Crystal record: WRh8 (I4/mmm)

The starting structure is a calculated one, made by putting other elements into a structure from the Materials Project or the Crystallography Open Database and relaxing it with the learned potential PET-OMat.

We optimised the atoms and lattice with plane-wave r2SCAN in our DFT code, keeping the symmetry. We then ran the hybrid HSE06 (our DFT code) on the result. For comparison we relaxed it with PBEsol (our DFT code) and the machine-learned potential PET-OMAD-S.

Computing times, on virtual CPUs of a shared AMD EPYC server
Method | k-points | One run
r2SCAN (our DFT code) | 9×9×9 | 75 s on 1 CPU
r2SCAN (VASP) | 9×9×9 | not given
PBEsol (our DFT code) | 9×9×9 | 51 s on 1 CPU
r2SCAN+D3(BJ) (our DFT code) | 9×9×9 | 64 s on 2 CPUs
HSE06 (our DFT code) | 9×9×9 | 55 s on 16 CPUs
PET-OMAD-S | n/a | under 1 s on 1 CPU
One run is the wall time to compute the 9-atom cell from scratch, at fixed geometry with those k-points, plus any analysis of its bands, orbitals and charges, which differs between methods.

HSE06 tends to make a metal's bands too wide and its moments too large, so a GGA is often nearer to measurement. The density of states is a broadened average over interpolated bands, and can be 20% or more from the value at the Fermi level itself.

Property | r2SCAN | HSE06 | PBEsol | PET-OMAD-S
Formation energy (eV/atom) | −0.149 | n/a | −0.148 | −0.149
Volume per atom (Å³) | 13.91 | n/a | 13.70 | 13.68
Bulk modulus (GPa) | n/a | n/a | 300 | 281
Density of states at E_F (states/eV per atom) | 0.92 | 0.63 | 0.98 | n/a
Shear modulus (GPa) | n/a | n/a | 172 | 170
Debye temperature from elasticity (K) | n/a | n/a | 492 | 489
Highest phonon at Γ (cm⁻¹) | n/a | n/a | 241 | 244

It has no band gap in r2SCAN, and the states at the Fermi level are mainly Rh d. It has none in HSE06 either.

At 0 K, PBEsol finds no imaginary vibration at the zone centre.

Tetragonal, I4/mmm (No. 139), with a = 8.101 Å, c = 3.814 Å
Rh 8h (0.337, 0.337, 0), 8i (0, 0.331, 0)
W 2a (0, 0, 0)